Cubic Na2AuSn from first principles

This crystal was modelled from Li2AuSn (F-43m) by replacing Li by Na.

How was it computed?
Structure relaxed by r2SCAN in the program VASP. Relaxed separately: PBEsol (VASP) and the machine-learned potential PET-MAD-S 1.6.

Computing times, on virtual CPUs of a shared Intel Xeon server
Method | k-points | One run
r2SCAN (VASP) | 10×10×10 | 95 s on 1 CPU
PBEsol (VASP) | 10×10×10 | 28 s on 1 CPU
PET-MAD-S 1.6 | n/a | under 1 s on 1 CPU
One run is the wall time to compute the 4-atom cell from scratch, at fixed geometry with those k-points, plus any analysis of its bands, orbitals and charges, which differs between methods.

The Fermi velocity is from interpolated bands, which at times puts it 10 to 20% too low. The density of states is a broadened average over interpolated bands, and can be 20% or more from the value at the Fermi level itself.

Where are the atoms?
The crystal is cubic (F-43m). Its primitive cell in fractional coordinates:
a, b, c = 4.924, 4.924, 4.924 Å; α, β, γ = 60°, 60°, 60°
Na 0.5 0.5 0.5
Na 0.25 0.25 0.25
Sn 0 0 0
Au 0.75 0.75 0.75

What does the calculation predict?
Property | Method and value
Formation energy (eV/atom) | r2SCAN gives −0.320, PBEsol gives −0.267, PET-MAD-S 1.6 gives −0.341
Volume per atom (Å³) | r2SCAN gives 21.10, PBEsol gives 20.96, PET-MAD-S 1.6 gives 21.10
Bulk modulus (GPa) | PET-MAD-S 1.6 gives 45
Density of states at E_F (states/eV per atom) | r2SCAN gives 0.35, PBEsol gives 0.35
Mean Fermi velocity (10⁵ m/s) | r2SCAN gives 7.6, PBEsol gives 7.5

It has no band gap in r2SCAN.

What is known of its stability?
At 0 K, PET-MAD-S 1.6 finds no imaginary vibration in a supercell of 32 atoms.